Relaxed structures: CsTlCl3

Biaxial strain was applied to CsTlCl3 in the (001) plane. Positive strain is tensile. The atoms and the rest of the lattice relaxed, so that the only stress is the imposed one.

CsTlCl3 (Fm-3m), -1% biaxial strain in the (001) plane, relaxed in r2SCAN (VASP):
{"group": "I4/mmm", "cell": {"a": 7.812, "c": 11.211}, "sites": [["Cl", "4e", 0, 0, 0.2339], ["Cl", "8h", 0.2345, 0.2345, 0], ["Cs", "4d", 0, 0.5, 0.25], ["Tl", "2a", 0, 0, 0], ["Tl", "2b", 0, 0, 0.5]]}

CsTlCl3 (Fm-3m), -1% biaxial strain in the (001) plane, relaxed in PBEsol (GPAW):
{"group": "I4/mmm", "cell": {"a": 7.708, "c": 11.062}, "sites": [["Cl", "4e", 0, 0, 0.2362], ["Cl", "8h", 0.2369, 0.2369, 0], ["Cs", "4d", 0, 0.5, 0.25], ["Tl", "2a", 0, 0, 0], ["Tl", "2b", 0, 0, 0.5]]}

CsTlCl3 (Fm-3m), -2% biaxial strain in the (001) plane, relaxed in r2SCAN (VASP):
{"group": "I4/mmm", "cell": {"a": 7.733, "c": 11.268}, "sites": [["Cl", "4e", 0, 0, 0.2342], ["Cl", "8h", 0.2354, 0.2354, 0], ["Cs", "4d", 0, 0.5, 0.25], ["Tl", "2a", 0, 0, 0], ["Tl", "2b", 0, 0, 0.5]]}

CsTlCl3 (Fm-3m), -2% biaxial strain in the (001) plane, relaxed in PBEsol (GPAW):
{"group": "I4/mmm", "cell": {"a": 7.63, "c": 11.115}, "sites": [["Cl", "4e", 0, 0, 0.2367], ["Cl", "8h", 0.2378, 0.2378, 0], ["Cs", "4d", 0, 0.5, 0.25], ["Tl", "2a", 0, 0, 0], ["Tl", "2b", 0, 0, 0.5]]}

CsTlCl3 (Fm-3m), -3% biaxial strain in the (001) plane, relaxed in r2SCAN (VASP):
{"group": "I4/mmm", "cell": {"a": 7.654, "c": 11.328}, "sites": [["Cl", "4e", 0, 0, 0.2346], ["Cl", "8h", 0.2363, 0.2363, 0], ["Cs", "4d", 0, 0.5, 0.25], ["Tl", "2a", 0, 0, 0], ["Tl", "2b", 0, 0, 0.5]]}

CsTlCl3 (Fm-3m), -3% biaxial strain in the (001) plane, relaxed in PBEsol (GPAW):
{"group": "I4/mmm", "cell": {"a": 7.552, "c": 11.174}, "sites": [["Cl", "4e", 0, 0, 0.237], ["Cl", "8h", 0.2387, 0.2387, 0], ["Cs", "4d", 0, 0.5, 0.25], ["Tl", "2a", 0, 0, 0], ["Tl", "2b", 0, 0, 0.5]]}

CsTlCl3 (Fm-3m), -3% biaxial strain in the (001) plane, other dimensions held, relaxed in r2SCAN (VASP):
{"group": "I4/mmm", "cell": {"a": 7.654, "c": 11.16}, "sites": [["Cl", "4e", 0, 0, 0.2357], ["Cl", "8h", 0.2367, 0.2367, 0], ["Cs", "4d", 0, 0.5, 0.25], ["Tl", "2a", 0, 0, 0], ["Tl", "2b", 0, 0, 0.5]]}

CsTlCl3 (Fm-3m), -3% biaxial strain in the (001) plane, other dimensions held, relaxed in PBEsol (GPAW):
{"group": "I4/mmm", "cell": {"a": 7.552, "c": 11.011}, "sites": [["Cl", "4e", 0, 0, 0.2383], ["Cl", "8h", 0.2392, 0.2392, 0], ["Cs", "4d", 0, 0.5, 0.25], ["Tl", "2a", 0, 0, 0], ["Tl", "2b", 0, 0, 0.5]]}
